Relaxed structures: Pb3HgSeTe3

One point defect at a time was put into Pb3HgSeTe3: Pb-on-Se antisite; Te vacancy (next to 2 Hg and 4 Pb). The perfect cell has 32 atoms. Its lattice was held, and the atoms relaxed.

A neutral Pb-on-Se antisite in Pb3HgSeTe3 (Amm2), 32-atom cell, relaxed in r2SCAN (VASP):
{"group": "Imm2", "cell": {"a": 12.252, "b": 18.299, "c": 9.638}, "sites": [["Hg", "4d", 0, 0.1171, 0.7009], ["Hg", "4d", 0, 0.367, 0.6854], ["Pb", "2a", 0, 0, 0.9099], ["Pb", "4c", 0.2388, 0.5, 0.0003], ["Pb", "4c", 0.2494, 0, 0.0147], ["Pb", "4d", 0, 0.1312, 0.2366], ["Pb", "4d", 0, 0.3769, 0.2369], ["Pb", "8e", 0.2363, 0.2482, 0.0018], ["Se", "2b", 0, 0.5, 0.0474], ["Se", "4d", 0, 0.2534, 0.0441], ["Te", "2a", 0, 0, 0.4719], ["Te", "2b", 0, 0.5, 0.5067], ["Te", "4d", 0, 0.2351, 0.4991], ["Te", "8e", 0.2264, 0.3729, 0.7734], ["Te", "8e", 0.2424, 0.1221, 0.7819]]}

A neutral Pb-on-Se antisite in Pb3HgSeTe3 (Amm2), 32-atom cell, relaxed in PBEsol (VASP):
{"group": "Imm2", "cell": {"a": 12.122, "b": 18.129, "c": 9.262}, "sites": [["Hg", "4d", 0, 0.1208, 0.6983], ["Hg", "4d", 0, 0.3654, 0.6838], ["Pb", "2a", 0, 0, 0.9138], ["Pb", "4c", 0.241, 0.5, 0.0181], ["Pb", "4c", 0.2485, 0, 0.0294], ["Pb", "4d", 0, 0.1255, 0.218], ["Pb", "4d", 0, 0.3758, 0.2309], ["Pb", "8e", 0.239, 0.2496, 0.0183], ["Se", "2b", 0, 0.5, 0.0344], ["Se", "4d", 0, 0.2524, 0.0275], ["Te", "2a", 0, 0, 0.4723], ["Te", "2b", 0, 0.5, 0.5023], ["Te", "4d", 0, 0.237, 0.4873], ["Te", "8e", 0.229, 0.3736, 0.7747], ["Te", "8e", 0.2404, 0.1234, 0.7796]]}

A neutral Te vacancy (next to 2 Hg and 4 Pb) in Pb3HgSeTe3 (Amm2), 32-atom cell, relaxed in r2SCAN (VASP):
{"group": "Imm2", "cell": {"a": 12.252, "b": 18.299, "c": 9.638}, "sites": [["Hg", "4d", 0, 0.1319, 0.7758], ["Hg", "4d", 0, 0.3714, 0.6629], ["Pb", "4c", 0.2213, 0.5, 0.9907], ["Pb", "4c", 0.2397, 0, 0.987], ["Pb", "4d", 0, 0.1239, 0.2307], ["Pb", "4d", 0, 0.3646, 0.2457], ["Pb", "8e", 0.2415, 0.2492, 0.9901], ["Se", "2a", 0, 0, 0.0359], ["Se", "2b", 0, 0.5, 0.0528], ["Se", "4d", 0, 0.2391, 0.0436], ["Te", "2b", 0, 0.5, 0.4859], ["Te", "4d", 0, 0.2425, 0.4952], ["Te", "8e", 0.2244, 0.3746, 0.767], ["Te", "8e", 0.2392, 0.1242, 0.7608]]}

A neutral Te vacancy (next to 2 Hg and 4 Pb) in Pb3HgSeTe3 (Amm2), 32-atom cell, relaxed in PBEsol (VASP):
{"group": "Imm2", "cell": {"a": 12.122, "b": 18.129, "c": 9.262}, "sites": [["Hg", "4d", 0, 0.1428, 0.7752], ["Hg", "4d", 0, 0.3727, 0.6718], ["Pb", "4c", 0.2283, 0.5, 0.002], ["Pb", "4c", 0.24, 0, 0.9999], ["Pb", "4d", 0, 0.1246, 0.2259], ["Pb", "4d", 0, 0.3697, 0.24], ["Pb", "8e", 0.2437, 0.2494, 0.0008], ["Se", "2a", 0, 0, 0.0208], ["Se", "2b", 0, 0.5, 0.0354], ["Se", "4d", 0, 0.242, 0.0314], ["Te", "2b", 0, 0.5, 0.481], ["Te", "4d", 0, 0.2426, 0.4933], ["Te", "8e", 0.229, 0.3748, 0.7639], ["Te", "8e", 0.2379, 0.1237, 0.7587]]}
